Computed properties of Pt4Pd (C2/m)

The starting structure is that of Pt (Fm-3m), with 1/5 of the Pt replaced by Pd in one ordered arrangement.

How was it computed?
We optimised the atoms and lattice with plane-wave PBEsol, keeping the symmetry. For comparison we relaxed it with the machine-learned potential PET-MAD-S 1.6.

Computing times, on virtual CPUs of a shared Intel Xeon (Granite Rapids) server
Method | k-points | One run
PBEsol | 13×13×13 | 69 s on 4 CPUs
r2SCAN | 13×13×13 | 1.7 min on 2 CPUs
PET-MAD-S 1.6 | n/a | under 1 s on 1 CPU
One run is the wall time to compute the 5-atom cell from scratch, at fixed geometry with those k-points, plus any analysis of its bands, orbitals and charges, which differs between methods.

The density of states is a broadened average over interpolated bands, and can be 20% or more from the value at the Fermi level itself. The k-mesh alone can make changes of about 3% in the density of states, so its trend here is hardly resolved.

Where are the atoms?
data_Pt4Pd
_symmetry_space_group_name_H-M 'C2/m'
_symmetry_Int_Tables_number 12
_cell_length_a 9.17
_cell_length_b 2.763
_cell_length_c 6.766
_cell_angle_alpha 90
_cell_angle_beta 119.54
_cell_angle_gamma 90
loop_
_atom_site_label
_atom_site_fract_x
_atom_site_fract_y
_atom_site_fract_z
Pd1 0 0 0.5
Pt1 0.1999 0 0.3022
Pt2 0.3988 0 0.0978

What is known of its stability?
At 0 K, PET-MAD-S 1.6 finds no imaginary vibration in a supercell of 80 atoms.

What does the calculation predict?
Property | PBEsol | PET-MAD-S 1.6
Formation energy (eV/atom) | −0.019 | −0.033
Volume per atom (Å³) | 14.92 | 15.32
Bulk modulus (GPa) | n/a | 204
Density of states at E_F (states/eV per atom) | 1.82 | n/a

It has no band gap in PBEsol, and the states at the Fermi level are mainly Pt d. The force field EAM disagrees on the bulk modulus, giving 283 GPa.